Crystal record: AuLiTe4 (P2/c)

This crystal was derived from AuAgTe4 (P2/c) by replacing Ag by Li.

GPAW relaxed the cell in PBEsol, with GPAW's PBE PAW data sets, plane waves to 550 eV, Gaussian smearing of 0.02 eV. That geometry also served for r2SCAN (VASP). A copy was also relaxed with the machine-learned potential PET-MAD-S 1.6.

Computing times, on virtual CPUs of a shared server
Method | k-points | One run
PBEsol (GPAW) | 4×6×3 | 3.3 min on 2 CPUs
r2SCAN (VASP) | 4×6×3 | not given
PET-MAD-S 1.6 | n/a | under 1 s on 1 CPU
One run is the wall time to compute the 12-atom cell from scratch, at fixed geometry with those k-points, plus any analysis of its bands, orbitals and charges, which differs between methods.

Spin-orbit coupling is left out of the properties listed below, though the crystal holds Te.

data_AuLiTe4
_symmetry_space_group_name_H-M 'P2/c'
_symmetry_Int_Tables_number 13
_cell_length_a 8.903
_cell_length_b 4.381
_cell_length_c 10.009
_cell_angle_alpha 90
_cell_angle_beta 122.6
_cell_angle_gamma 90
loop_
_atom_site_label
_atom_site_fract_x
_atom_site_fract_y
_atom_site_fract_z
Li1 0.5 0.5247 0.25
Te1 0.1918 0.5837 0.4536
Te2 0.2922 0.0342 0.7903
Au1 0 0 0

Li has 6 Te at 2.79 to 3.22 Å.

Property | Method and value
Band gap (eV) | PBEsol gives 0.00, r2SCAN gives 0.23
Formation energy (eV/atom) | PBEsol gives −0.257, PET-MAD-S 1.6 gives −0.306
Volume per atom (Å³) | PBEsol gives 27.41, PET-MAD-S 1.6 gives 29.92
Bulk modulus (GPa) | PET-MAD-S 1.6 gives 21

It has no band gap in PBEsol.

At 0 K, PET-MAD-S 1.6 finds no imaginary vibration in a supercell of 48 atoms.